Relaxed structures from a DFT study of Ru on Hf's site in HfO2 (P21/c)

They can include metastable forms and reference structures, such as a clean host or a free molecule. Learned potentials proposed many of the starting structures, and made any amorphous part.

A periodic cell (Hf47O96Ru, charge -2), relaxed in r2SCAN:
144
Lattice="-4.249 10.3634 -5.2171 -4.249 -10.3634 -5.2171 -6.8419 0 10.4537" pbc="T T T"
Ru -7.524 0.123 -8.614
O -8.706 -1.419 -7.674
O -6.848 -4.308 -7.036
O -6.81 0.948 -6.871
Hf -10.216 -0.204 -6.765
Hf -8.036 -2.834 -6.303
Hf -8.057 2.389 -6.314
O -6.327 -1.735 -6.022
O -6.333 3.5 -6.005
O -4.659 -8.939 -5.531
O -4.492 -3.915 -5.34
O -9.607 1.258 -5.31
O -4.478 1.261 -5.337
O -4.488 6.445 -5.34
O -9.113 -1.253 -5.09
O -7.287 -3.471 -4.398
O -7.319 1.76 -4.375
O -7.278 6.916 -4.413
Hf -5.528 -7.613 -4.147
Hf -10.682 -2.374 -4.136
Hf -5.573 -2.37 -4.14
Hf -5.58 2.808 -4.14
Hf -5.527 8.047 -4.149
Hf -8.45 -4.985 -3.688
Hf -3.355 -4.957 -3.698
Hf -8.468 0.226 -3.692
Hf -3.359 0.22 -3.706
Hf -8.454 5.417 -3.696
Hf -3.35 5.406 -3.701
O -6.744 -6.072 -3.406
O -11.846 -0.871 -3.414
O -6.751 -0.863 -3.419
O -6.752 4.318 -3.408
O -5.022 -9.002 -2.678
O -10.028 -3.853 -2.725
O -4.925 -3.843 -2.728
O -10.038 1.336 -2.711
O -4.944 1.332 -2.735
O -4.925 6.494 -2.736
O -4.418 -6.5 -2.498
O -9.546 -1.34 -2.488
O -4.446 -1.334 -2.5
O -9.55 3.845 -2.483
O -4.444 3.839 -2.497
O -7.72 -4.322 -1.797
O -2.605 -4.291 -1.808
O -12.831 0.85 -1.803
O -7.736 0.858 -1.786
O -2.643 0.868 -1.824
O -7.723 6.051 -1.797
Hf -6 -5.405 -1.536
Hf -11.121 -0.228 -1.51
Hf -6.007 -0.214 -1.526
Hf -6.004 4.963 -1.53
Hf -8.897 -2.817 -1.084
Hf -3.774 -2.798 -1.078
Hf -8.91 2.373 -1.068
Hf -3.781 2.375 -1.085
Hf -8.889 7.557 -1.075
O -7.177 -6.903 -0.798
O -12.263 -1.756 -0.822
O -7.175 -1.735 -0.81
O -2.098 -1.683 -0.804
O -7.187 3.457 -0.804
O -2.123 3.518 -0.798
O -7.176 8.641 -0.802
O -10.447 -3.951 -0.116
O -5.352 -3.921 -0.118
O -10.467 1.242 -0.104
O -5.366 1.257 -0.121
O -10.465 6.434 -0.105
O -5.351 6.431 -0.116
O -9.979 -6.449 0.129
O -4.879 -6.423 0.122
O -9.956 -1.268 0.113
O -4.877 -1.25 0.118
O -9.988 3.917 0.131
O -4.885 3.925 0.119
O -8.149 -8.639 0.808
O -13.266 -3.46 0.814
O -8.153 -3.47 0.815
O -13.306 1.721 0.843
O -8.157 1.717 0.815
O -3.061 1.725 0.804
O -8.155 6.896 0.815
Hf -6.432 -7.556 1.093
Hf -11.529 -2.388 1.09
Hf -6.436 -2.38 1.088
Hf -11.623 2.769 1.101
Hf -6.443 2.805 1.085
Hf -9.329 -4.983 1.543
Hf -9.341 0.206 1.536
Hf -4.211 0.218 1.525
Hf -9.344 5.391 1.54
O -7.611 -6.06 1.821
O -12.603 -0.904 1.795
O -7.601 -0.866 1.798
O -2.505 -0.867 1.808
O -12.724 4.334 1.823
O -7.618 4.308 1.808
O -10.887 -3.862 2.504
O -5.783 -3.85 2.498
O -10.891 1.328 2.508
O -5.785 1.333 2.486
O -10.901 6.527 2.503
O -10.421 -6.537 2.746
O -10.341 -1.35 2.737
O -5.302 -1.342 2.727
O -10.424 3.845 2.748
O -5.306 3.841 2.731
O -10.404 9.031 2.711
O -8.581 -4.319 3.43
O -8.576 0.872 3.419
O -3.489 0.85 3.426
O -8.598 6.044 3.427
Hf -11.979 -5.416 3.718
Hf -6.87 -5.416 3.718
Hf -12.023 -0.234 3.665
Hf -6.866 -0.22 3.693
Hf -11.983 4.971 3.713
Hf -6.881 4.963 3.698
Hf -9.76 -2.808 4.142
Hf -9.77 2.366 4.143
Hf -4.64 2.368 4.132
Hf -9.777 -8.054 4.194
Hf -9.774 7.593 4.156
O -8.053 -6.91 4.434
O -8.034 -1.724 4.419
O -8.041 3.454 4.422
O -6.205 1.253 5.085
O -10.855 -1.256 5.337
O -5.727 -1.259 5.332
O -10.873 9.131 5.294
O -10.849 -6.409 5.353
O -10.842 3.93 5.35
O -9.018 -3.452 6.036
O -9.01 1.717 6.032
Hf -7.303 -2.361 6.318
Hf -7.293 2.801 6.318
Hf -5.07 0.211 6.735
O -8.484 -0.868 7.03
O -8.476 4.303 7.034
O -6.624 1.304 7.662
Hf -7.719 -0.184 8.94

A periodic cell (Hf47O96Ru, atomic moments summing to 1.9 μB), relaxed in r2SCAN:
144
Lattice="-4.249 10.3634 -5.2171 -4.249 -10.3634 -5.2171 -6.8419 0 10.4537" pbc="T T T"
Ru -7.521 0.164 -8.728
O -9.139 1.312 -7.957
O -8.626 -1.314 -7.706
O -6.855 -4.299 -7.022
O -6.837 0.879 -7.011
Hf -10.248 -0.21 -6.744
Hf -8.021 -2.806 -6.288
Hf -8.05 2.399 -6.301
O -6.308 -1.707 -6.012
O -6.319 3.459 -6.024
O -4.603 -8.996 -5.45
O -4.494 -3.917 -5.333
O -9.605 1.268 -5.337
O -4.494 1.256 -5.334
O -4.487 6.457 -5.334
O -9.119 -1.251 -5.1
O -7.286 -3.456 -4.404
O -7.292 1.717 -4.423
O -7.28 6.916 -4.405
Hf -5.557 -7.581 -4.152
Hf -10.687 -2.375 -4.128
Hf -5.569 -2.37 -4.121
Hf -5.58 2.814 -4.13
Hf -5.544 8.034 -4.138
Hf -8.461 -4.97 -3.686
Hf -3.36 -4.964 -3.693
Hf -8.469 0.218 -3.688
Hf -3.35 0.222 -3.684
Hf -8.464 5.414 -3.687
Hf -3.358 5.411 -3.69
O -6.748 -6.05 -3.411
O -11.859 -0.872 -3.405
O -6.75 -0.866 -3.408
O -6.753 4.318 -3.411
O -10.036 -3.847 -2.715
O -4.92 -3.845 -2.72
O -10.037 1.336 -2.717
O -4.934 1.343 -2.725
O -4.919 6.547 -2.715
O -4.442 -6.52 -2.487
O -9.551 -1.334 -2.484
O -4.439 -1.332 -2.484
O -9.558 3.848 -2.475
O -4.446 3.861 -2.491
O -7.726 -4.312 -1.795
O -2.61 -4.311 -1.799
O -12.844 0.863 -1.793
O -7.731 0.872 -1.796
O -2.631 0.874 -1.808
O -7.727 6.054 -1.796
Hf -6.011 -5.396 -1.524
Hf -11.127 -0.216 -1.513
Hf -6.01 -0.212 -1.517
Hf -6.011 4.973 -1.517
Hf -8.898 -2.805 -1.076
Hf -3.774 -2.803 -1.07
Hf -8.906 2.375 -1.071
Hf -3.793 2.383 -1.081
Hf -8.904 7.555 -1.073
O -7.184 -6.896 -0.792
O -12.284 -1.729 -0.79
O -7.181 -1.722 -0.796
O -2.058 -1.708 -0.798
O -7.19 3.466 -0.798
O -2.1 3.496 -0.799
O -7.178 8.643 -0.802
O -10.471 -3.926 -0.103
O -5.349 -3.921 -0.108
O -10.48 1.252 -0.098
O -5.363 1.259 -0.112
O -10.471 6.43 -0.102
O -5.347 6.44 -0.11
O -9.986 -6.436 0.126
O -4.87 -6.436 0.122
O -9.98 -1.259 0.131
O -4.87 -1.252 0.126
O -10.007 3.909 0.144
O -4.882 3.929 0.124
O -8.155 -8.642 0.811
O -13.268 -3.459 0.82
O -8.159 -3.466 0.819
O -8.162 1.72 0.816
O -3.054 1.725 0.809
O -8.159 6.901 0.816
O -13.349 1.649 0.863
Hf -6.442 -7.554 1.096
Hf -11.546 -2.399 1.085
Hf -6.439 -2.377 1.096
Hf -11.585 2.783 1.118
Hf -6.444 2.809 1.092
Hf -9.333 -4.974 1.541
Hf -9.331 0.216 1.533
Hf -4.218 0.221 1.531
Hf -9.341 5.398 1.538
O -7.623 -6.065 1.834
O -12.731 -0.898 1.841
O -7.616 -0.87 1.812
O -2.495 -0.868 1.822
O -12.743 4.296 1.831
O -7.622 4.312 1.814
O -10.896 -3.854 2.506
O -5.794 -3.851 2.507
O -10.911 1.319 2.512
O -5.785 1.334 2.497
O -10.907 6.517 2.51
O -10.428 -6.529 2.742
O -10.428 -1.341 2.739
O -5.305 -1.335 2.735
O -10.429 3.837 2.74
O -5.308 3.848 2.732
O -10.415 9.03 2.738
O -8.596 -4.33 3.439
O -8.598 0.864 3.429
O -3.467 0.877 3.42
O -8.598 6.056 3.428
Hf -11.989 -5.399 3.714
Hf -6.885 -5.421 3.726
Hf -11.939 -0.23 3.736
Hf -6.873 -0.218 3.704
Hf -11.985 4.97 3.714
Hf -6.878 4.97 3.7
Hf -9.764 2.377 4.149
Hf -4.651 2.377 4.14
Hf -9.805 -8.024 4.152
Hf -9.759 -2.819 4.151
Hf -9.768 7.579 4.153
O -8.048 -1.726 4.424
O -8.049 3.46 4.42
O -8.073 -6.931 4.468
O -6.217 1.256 5.1
O -5.739 -1.26 5.345
O -10.849 -6.421 5.352
O -10.837 -1.256 5.354
O -10.855 3.935 5.354
O -10.83 9.172 5.362
O -9.023 -3.464 6.042
O -9.026 1.73 6.038
Hf -7.309 -2.367 6.324
Hf -7.304 2.81 6.312
Hf -5.077 0.214 6.745
O -8.48 -0.863 7.037
O -8.483 4.316 7.035
O -6.641 1.325 7.69
Hf -7.726 -0.186 8.945

A periodic cell (Hf47O96Ru, charge +2, atomic moments summing to 1.9 μB), relaxed in r2SCAN:
144
Lattice="-4.249 10.3634 -5.2171 -4.249 -10.3634 -5.2171 -6.8419 0 10.4537" pbc="T T T"
Ru -7.609 0.232 -8.881
O -9.108 1.295 -7.993
O -8.635 -1.261 -7.745
O -6.898 0.875 -7.125
O -6.861 -4.305 -7.012
Hf -10.278 -0.225 -6.725
Hf -8.027 -2.795 -6.289
Hf -8.052 2.424 -6.28
O -6.322 -1.686 -6.039
O -6.318 3.456 -6.023
O -9.606 1.272 -5.358
O -4.496 -3.923 -5.335
O -4.505 1.258 -5.336
O -4.48 6.475 -5.325
O -4.452 -9.154 -5.24
O -9.123 -1.25 -5.108
O -7.271 1.693 -4.452
O -7.29 -3.447 -4.418
O -7.287 6.912 -4.398
Hf -5.606 -7.521 -4.132
Hf -10.694 -2.371 -4.119
Hf -5.573 -2.371 -4.123
Hf -5.577 2.821 -4.119
Hf -5.582 8.005 -4.116
Hf -3.358 -4.963 -3.689
Hf -8.483 -4.95 -3.687
Hf -8.465 0.216 -3.692
Hf -3.356 0.221 -3.683
Hf -8.475 5.408 -3.673
Hf -3.362 5.407 -3.68
O -6.761 -6.031 -3.41
O -11.876 -0.867 -3.396
O -6.746 -0.869 -3.408
O -6.757 4.314 -3.404
O -10.046 -3.84 -2.707
O -4.921 -3.842 -2.718
O -10.034 1.336 -2.726
O -4.916 1.346 -2.718
O -4.92 6.561 -2.704
O -4.473 -6.527 -2.483
O -9.551 -1.327 -2.49
O -4.433 -1.331 -2.483
O -9.56 3.851 -2.473
O -4.44 3.867 -2.482
O -7.731 -4.295 -1.799
O -2.613 -4.313 -1.799
O -12.841 0.884 -1.783
O -7.718 0.884 -1.81
O -2.606 0.876 -1.792
O -7.73 6.06 -1.792
Hf -6.027 -5.38 -1.51
Hf -11.118 -0.204 -1.519
Hf -6.009 -0.213 -1.513
Hf -6.016 4.973 -1.506
Hf -8.896 -2.791 -1.077
Hf -3.786 -2.804 -1.072
Hf -8.896 2.376 -1.078
Hf -3.799 2.381 -1.076
Hf -8.914 7.557 -1.071
O -7.194 -6.886 -0.786
O -12.297 -1.709 -0.778
O -7.185 -1.709 -0.79
O -2.027 -1.733 -0.793
O -2.052 3.446 -0.804
O -7.189 3.471 -0.788
O -7.192 8.648 -0.791
O -10.492 -3.899 -0.093
O -5.35 -3.919 -0.105
O -10.48 1.265 -0.101
O -5.355 1.261 -0.104
O -10.477 6.436 -0.101
O -5.356 6.445 -0.103
O -9.993 -6.422 0.13
O -4.868 -6.436 0.127
O -4.866 -1.254 0.129
O -9.989 -1.247 0.128
O -10.001 3.924 0.144
O -4.872 3.93 0.128
O -8.164 -8.643 0.818
O -8.161 -3.462 0.813
O -13.273 -3.44 0.836
O -8.164 1.722 0.815
O -3.041 1.721 0.813
O -8.163 6.909 0.819
O -13.328 1.634 0.853
Hf -6.45 -7.553 1.098
Hf -11.54 -2.412 1.063
Hf -6.445 -2.368 1.1
Hf -11.524 2.817 1.125
Hf -6.443 2.812 1.1
Hf -9.325 -4.963 1.54
Hf -9.331 0.223 1.529
Hf -4.229 0.222 1.538
Hf -9.331 5.407 1.536
O -7.627 -6.064 1.839
O -7.637 -0.876 1.827
O -2.507 -0.873 1.83
O -12.89 -0.805 1.776
O -12.75 4.278 1.84
O -7.622 4.314 1.824
O -10.898 -3.85 2.506
O -5.802 -3.846 2.51
O -10.934 1.327 2.507
O -5.793 1.336 2.512
O -10.906 6.509 2.509
O -10.421 -6.519 2.742
O -10.531 -1.328 2.713
O -5.315 -1.328 2.743
O -10.422 3.841 2.74
O -5.307 3.854 2.737
O -10.428 9.026 2.764
O -8.601 -4.321 3.44
O -8.62 0.863 3.43
O -3.459 0.896 3.417
O -8.593 6.06 3.434
Hf -11.986 -5.391 3.709
Hf -6.883 -5.404 3.717
Hf -11.964 -0.196 3.74
Hf -6.885 -0.213 3.713
Hf -11.984 4.98 3.717
Hf -6.871 4.966 3.704
Hf -9.775 -7.979 4.134
Hf -9.773 -2.813 4.15
Hf -4.66 2.382 4.15
Hf -9.748 7.552 4.144
Hf -9.76 2.384 4.157
O -8.068 -1.719 4.428
O -8.053 3.466 4.43
O -8.073 -6.927 4.472
O -6.233 1.261 5.129
O -10.85 -1.246 5.349
O -10.851 -6.449 5.361
O -5.754 -1.254 5.357
O -10.863 3.942 5.356
O -10.805 9.203 5.41
O -9.03 -3.469 6.036
O -9.036 1.731 6.045
Hf -7.311 -2.382 6.317
Hf -7.313 2.815 6.317
Hf -5.088 0.219 6.761
O -8.484 -0.873 7.045
O -8.484 4.325 7.038
O -6.674 1.343 7.763
Hf -7.75 -0.22 8.915

A periodic cell (Hf47O96Ru, charge +4), relaxed in r2SCAN:
144
Lattice="-4.249 10.3634 -5.2171 -4.249 -10.3634 -5.2171 -6.8419 0 10.4537" pbc="T T T"
Ru -7.591 0.273 -8.906
O -9.077 1.267 -8.037
O -8.66 -1.272 -7.719
O -6.925 0.839 -7.12
O -6.862 -4.3 -7.008
Hf -10.282 -0.235 -6.707
Hf -8.031 -2.794 -6.278
Hf -8.053 2.433 -6.257
O -6.326 -1.684 -6.032
O -6.317 3.443 -6.022
O -9.603 1.272 -5.366
O -4.444 -9.128 -5.272
O -4.496 -3.924 -5.327
O -4.509 1.255 -5.329
O -4.473 6.491 -5.311
O -9.129 -1.256 -5.093
O -7.285 -3.454 -4.409
O -7.269 1.687 -4.443
O -7.286 6.919 -4.379
Hf -5.614 -7.513 -4.15
Hf -10.691 -2.374 -4.101
Hf -5.567 -2.38 -4.113
Hf -5.579 2.821 -4.111
Hf -5.591 7.996 -4.085
Hf -8.49 -4.954 -3.683
Hf -3.358 -4.965 -3.682
Hf -8.463 0.207 -3.686
Hf -3.368 0.224 -3.682
Hf -8.478 5.403 -3.664
Hf -3.374 5.405 -3.668
O -6.764 -6.033 -3.406
O -11.889 -0.875 -3.372
O -6.745 -0.879 -3.395
O -6.76 4.313 -3.397
O -4.914 -3.851 -2.709
O -10.043 -3.842 -2.693
O -10.031 1.33 -2.722
O -4.922 1.347 -2.711
O -4.927 6.553 -2.688
O -4.481 -6.555 -2.486
O -9.555 -1.326 -2.481
O -4.424 -1.333 -2.474
O -9.561 3.851 -2.471
O -4.443 3.869 -2.48
O -7.724 -4.291 -1.794
O -2.606 -4.312 -1.788
O -12.846 0.899 -1.758
O -7.715 0.883 -1.802
O -2.611 0.887 -1.796
O -7.73 6.069 -1.782
Hf -6.022 -5.378 -1.506
Hf -11.117 -0.197 -1.507
Hf -6 -0.212 -1.507
Hf -6.015 4.979 -1.497
Hf -8.891 -2.786 -1.073
Hf -3.778 -2.801 -1.062
Hf -8.894 2.376 -1.08
Hf -3.812 2.388 -1.077
Hf -8.925 7.561 -1.061
O -7.2 -6.877 -0.773
O -12.305 -1.692 -0.752
O -7.183 -1.704 -0.777
O -1.995 -1.722 -0.767
O -7.193 3.475 -0.78
O -2.059 3.456 -0.804
O -7.204 8.662 -0.77
O -10.491 -3.893 -0.082
O -5.338 -3.919 -0.097
O -10.488 1.274 -0.09
O -5.355 1.264 -0.095
O -10.477 6.44 -0.089
O -5.359 6.448 -0.088
O -9.994 -6.417 0.128
O -4.865 -6.441 0.129
O -4.861 -1.255 0.138
O -9.985 -1.245 0.132
O -9.993 3.93 0.149
O -4.874 3.927 0.129
O -8.159 -8.657 0.824
O -8.154 -3.469 0.816
O -8.166 1.718 0.819
O -3.031 1.713 0.81
O -8.16 6.909 0.827
O -13.271 -3.43 0.855
O -13.362 1.628 0.877
Hf -6.447 -7.561 1.104
Hf -11.515 -2.432 1.064
Hf -6.438 -2.372 1.112
Hf -11.484 2.84 1.134
Hf -6.441 2.809 1.107
Hf -9.32 -4.966 1.544
Hf -9.335 0.222 1.534
Hf -4.237 0.223 1.545
Hf -9.327 5.414 1.541
O -7.645 -0.885 1.838
O -2.515 -0.874 1.845
O -12.929 -0.798 1.779
O -7.622 4.314 1.832
O -7.634 -6.081 1.853
O -12.76 4.251 1.853
O -10.89 -3.854 2.514
O -5.803 -3.85 2.521
O -10.956 1.323 2.509
O -5.795 1.334 2.521
O -10.904 6.505 2.52
O -10.426 -6.512 2.733
O -10.553 -1.329 2.711
O -10.416 3.844 2.742
O -5.305 3.853 2.739
O -5.319 -1.322 2.756
O -10.437 9.032 2.809
O -8.595 -4.32 3.442
O -8.629 0.865 3.433
O -3.446 0.915 3.414
O -8.583 6.069 3.443
Hf -11.991 -5.375 3.708
Hf -6.879 -5.4 3.724
Hf -6.89 -0.21 3.726
Hf -11.981 4.982 3.728
Hf -6.859 4.964 3.708
Hf -11.957 -0.202 3.763
Hf -9.792 -7.943 4.102
Hf -9.773 -2.817 4.157
Hf -9.765 2.387 4.167
Hf -4.664 2.385 4.155
Hf -9.737 7.539 4.15
O -8.076 -1.716 4.439
O -8.057 3.468 4.429
O -8.076 -6.924 4.493
O -6.233 1.265 5.134
O -10.845 -6.447 5.354
O -5.762 -1.255 5.382
O -10.849 -1.25 5.353
O -10.87 3.949 5.358
O -10.763 9.246 5.496
O -9.025 -3.48 6.04
O -9.04 1.734 6.048
Hf -7.315 -2.384 6.331
Hf -7.318 2.818 6.311
Hf -5.096 0.219 6.774
O -8.489 4.333 7.036
O -8.488 -0.867 7.051
O -6.675 1.351 7.755
Hf -7.767 -0.197 8.907

A periodic cell (Hf47O96Ru, charge -4), relaxed in r2SCAN:
144
Lattice="-4.249 10.3634 -5.2171 -4.249 -10.3634 -5.2171 -6.8419 0 10.4537" pbc="T T T"
Ru -7.452 0.433 -8.44
O -8.67 -1.334 -7.692
O -6.886 -4.356 -7.027
Hf -5.558 -0.046 -6.792
Hf -10.205 -0.217 -6.746
Hf -8.019 -2.8 -6.318
Hf -8.007 2.223 -6.321
O -6.224 -1.87 -6.097
O -6.292 3.338 -6.05
O -7.114 0.53 -5.585
O -4.626 -8.98 -5.505
O -4.485 -3.952 -5.335
O -9.654 1.269 -5.302
O -4.491 1.273 -5.305
O -4.506 6.411 -5.335
O -9.131 -1.28 -5.105
O -7.29 -3.472 -4.413
Hf -5.525 8.062 -4.154
Hf -5.502 -7.607 -4.146
Hf -10.667 -2.362 -4.13
Hf -5.542 -2.393 -4.145
Hf -5.651 2.793 -4.087
O -7.546 2.163 -3.941
Hf -8.314 0.276 -3.793
Hf -8.444 -4.98 -3.692
Hf -3.349 -4.983 -3.698
Hf -3.377 0.201 -3.706
Hf -8.453 5.417 -3.712
Hf -3.368 5.404 -3.71
O -6.64 4.509 -3.485
O -6.744 -6.077 -3.416
O -11.851 -0.868 -3.425
O -6.719 -0.922 -3.38
O -5.06 -8.982 -2.651
O -10.034 -3.862 -2.729
O -4.911 -3.853 -2.731
O -10.044 1.339 -2.708
O -4.963 1.313 -2.722
O -4.905 6.55 -2.725
O -4.411 -6.509 -2.527
O -9.545 -1.355 -2.503
O -4.439 -1.341 -2.456
O -4.461 3.825 -2.489
O -9.551 3.873 -2.494
O -7.719 -4.324 -1.802
O -2.62 -4.339 -1.766
O -12.826 0.853 -1.811
O -2.642 0.869 -1.82
O -7.74 6.042 -1.783
O -7.75 0.774 -1.745
Hf -5.978 -5.428 -1.542
Hf -11.091 -0.218 -1.535
Hf -6.01 -0.242 -1.495
Hf -6 4.993 -1.535
Hf -8.912 -2.818 -1.089
Hf -3.78 -2.805 -1.068
Hf -8.888 2.345 -1.122
Hf -3.779 2.367 -1.079
Hf -8.897 7.561 -1.071
O -7.164 3.443 -0.857
O -7.187 -6.9 -0.806
O -7.178 -1.762 -0.794
O -12.271 -1.743 -0.826
O -2.138 -1.667 -0.802
O -2.108 3.496 -0.802
O -7.19 8.64 -0.803
O -10.467 -3.936 -0.112
O -5.362 -3.912 -0.117
O -10.466 1.253 -0.106
O -5.359 1.257 -0.111
O -10.474 6.442 -0.106
O -5.352 6.433 -0.121
O -9.991 -6.439 0.127
O -4.896 -6.39 0.087
O -9.969 -1.256 0.107
O -4.893 -1.246 0.143
O -9.98 3.929 0.115
O -4.885 3.927 0.123
O -8.153 -8.622 0.814
O -8.167 -3.464 0.818
O -13.291 -3.44 0.834
O -3.06 -3.4 0.824
O -8.168 1.726 0.801
O -3.051 1.724 0.809
O -13.287 1.801 0.805
O -8.162 6.903 0.818
Hf -6.396 -7.554 1.089
Hf -6.452 -2.376 1.096
Hf -11.578 -2.305 1.121
Hf -11.59 2.793 1.091
Hf -6.456 2.801 1.074
Hf -9.348 -4.958 1.546
Hf -4.205 0.225 1.538
Hf -9.35 5.398 1.539
Hf -9.39 0.207 1.562
O -12.654 -0.777 1.745
O -7.62 -6.047 1.809
O -7.622 -0.856 1.801
O -2.5 -0.861 1.817
O -12.703 4.346 1.823
O -7.619 4.314 1.792
O -10.926 -3.845 2.506
O -5.785 -3.837 2.496
O -5.792 1.339 2.482
O -10.926 1.362 2.529
O -10.913 6.524 2.515
O -10.432 -6.528 2.732
O -10.37 -1.337 2.72
O -5.315 -1.334 2.734
O -5.315 3.84 2.732
O -10.39 9.033 2.684
O -10.413 3.856 2.754
O -8.603 -4.292 3.426
O -3.498 0.848 3.433
O -8.587 0.887 3.415
O -8.6 6.036 3.426
Hf -11.991 -5.413 3.707
Hf -6.886 -5.399 3.699
Hf -6.883 -0.214 3.688
Hf -11.991 4.935 3.734
Hf -6.888 4.963 3.702
Hf -9.818 -2.756 4.139
Hf -4.637 2.373 4.136
Hf -9.773 -8.043 4.171
Hf -9.806 2.352 4.161
Hf -9.785 7.599 4.155
O -8.047 -6.896 4.407
O -8.051 -1.715 4.418
O -8.055 3.453 4.42
O -6.211 1.257 5.083
O -10.92 9.03 5.204
O -10.837 -6.423 5.332
O -5.738 -1.251 5.322
O -10.798 -1.321 5.444
O -10.856 3.925 5.357
O -9.018 -3.461 6.048
O -9.008 1.698 6.03
Hf -7.317 -2.367 6.311
Hf -7.306 2.802 6.305
Hf -5.069 0.218 6.732
O -8.475 -0.867 7.038
O -8.489 4.303 7.019
O -6.627 1.315 7.665
Hf -7.714 -0.204 8.937

A periodic cell (Hf47O96Ru, charge -3, atomic moments summing to 1 μB), relaxed in r2SCAN:
144
Lattice="-4.249 10.3634 -5.2171 -4.249 -10.3634 -5.2171 -6.8419 0 10.4537" pbc="T T T"
Ru -7.402 0.404 -8.365
O -8.686 -1.379 -7.684
O -6.878 -4.364 -7.02
Hf -10.192 -0.214 -6.748
Hf -8.023 -2.82 -6.319
Hf -8.038 2.345 -6.26
O -6.219 -1.894 -6.102
O -7.162 0.542 -6.075
O -6.277 3.375 -6.054
O -4.616 -8.993 -5.483
O -4.477 -3.947 -5.33
O -9.66 1.264 -5.274
O -4.494 1.269 -5.317
O -4.493 6.405 -5.333
O -9.123 -1.277 -5.096
O -7.296 -3.459 -4.395
O -7.297 6.943 -4.397
Hf -5.52 8.051 -4.151
Hf -5.5 -7.615 -4.138
Hf -10.672 -2.368 -4.132
Hf -5.554 -2.389 -4.149
O -7.435 1.999 -4.129
Hf -5.587 2.804 -4.103
Hf -8.401 0.251 -3.763
Hf -8.445 -4.983 -3.689
Hf -3.347 -4.974 -3.695
Hf -3.362 0.205 -3.701
Hf -8.448 5.419 -3.699
Hf -3.352 5.401 -3.705
O -6.712 -0.847 -3.458
O -6.679 4.43 -3.459
O -6.737 -6.074 -3.414
O -11.845 -0.868 -3.418
O -10.03 -3.857 -2.725
O -4.915 -3.848 -2.729
O -10.036 1.334 -2.701
O -4.94 1.324 -2.724
O -4.908 6.517 -2.73
O -5.011 -8.976 -2.625
O -4.407 -6.498 -2.509
O -9.536 -1.342 -2.5
O -4.447 -1.342 -2.479
O -4.444 3.828 -2.49
O -9.543 3.855 -2.491
O -7.72 -4.328 -1.798
O -2.612 -4.328 -1.776
O -7.747 0.803 -1.769
O -12.824 0.85 -1.802
O -2.633 0.863 -1.815
O -7.73 6.041 -1.786
Hf -5.988 -5.418 -1.54
Hf -11.102 -0.223 -1.521
Hf -6.008 -0.223 -1.519
Hf -5.996 4.977 -1.532
Hf -8.905 -2.817 -1.088
Hf -3.779 -2.803 -1.07
Hf -8.896 2.352 -1.092
Hf -3.767 2.366 -1.076
Hf -8.888 7.561 -1.072
O -7.178 -6.902 -0.796
O -12.264 -1.751 -0.822
O -7.169 -1.754 -0.821
O -2.141 -1.668 -0.798
O -7.167 3.439 -0.84
O -2.094 3.487 -0.798
O -7.18 8.641 -0.801
O -10.462 -3.938 -0.109
O -5.357 -3.925 -0.114
O -10.463 1.248 -0.098
O -5.353 1.252 -0.118
O -10.467 6.439 -0.104
O -5.349 6.426 -0.119
O -9.982 -6.442 0.13
O -4.875 -6.417 0.104
O -9.961 -1.263 0.115
O -4.887 -1.25 0.13
O -9.975 3.924 0.121
O -4.878 3.922 0.122
O -8.158 -8.623 0.821
O -8.158 -3.465 0.813
O -13.28 -3.437 0.839
O -8.158 1.717 0.81
O -3.043 1.724 0.815
O -13.283 1.784 0.822
O -8.155 6.9 0.818
Hf -6.422 -7.559 1.102
Hf -6.442 -2.377 1.088
Hf -11.56 -2.33 1.112
Hf -11.59 2.79 1.097
Hf -6.443 2.799 1.079
Hf -9.341 -4.963 1.546
Hf -4.197 0.216 1.535
Hf -9.34 5.395 1.542
Hf -9.366 0.206 1.557
O -7.613 -6.043 1.815
O -7.613 -0.866 1.799
O -2.49 -0.861 1.816
O -12.606 -0.778 1.761
O -7.611 4.31 1.796
O -12.699 4.351 1.814
O -10.908 -3.847 2.508
O -5.78 -3.84 2.498
O -5.781 1.333 2.484
O -10.902 1.352 2.532
O -10.905 6.525 2.513
O -10.421 -6.532 2.74
O -10.371 -1.336 2.746
O -5.303 -1.338 2.728
O -5.305 3.838 2.732
O -10.385 9.032 2.683
O -10.408 3.853 2.752
O -8.591 -4.301 3.431
O -3.483 0.849 3.433
O -8.574 0.879 3.419
O -8.595 6.031 3.43
Hf -11.982 -5.419 3.714
Hf -6.876 -5.404 3.708
Hf -12.205 -0.155 3.673
Hf -6.869 -0.219 3.689
Hf -11.977 4.951 3.721
Hf -6.881 4.962 3.703
Hf -9.792 -2.778 4.144
Hf -4.633 2.367 4.135
Hf -9.772 -8.047 4.183
Hf -9.783 2.357 4.155
Hf -9.783 7.596 4.156
O -8.04 -6.906 4.414
O -8.041 -1.718 4.42
O -8.042 3.448 4.42
O -6.206 1.253 5.087
O -10.917 9.015 5.2
O -10.835 -6.427 5.346
O -5.729 -1.254 5.321
O -10.836 -1.274 5.388
O -10.836 3.921 5.356
O -9.021 -3.447 6.049
O -9.008 1.704 6.033
Hf -7.305 -2.366 6.312
Hf -7.293 2.798 6.312
Hf -5.07 0.212 6.738
O -8.475 -0.873 7.039
O -8.473 4.302 7.024
O -6.626 1.312 7.676
Hf -7.708 -0.21 8.946
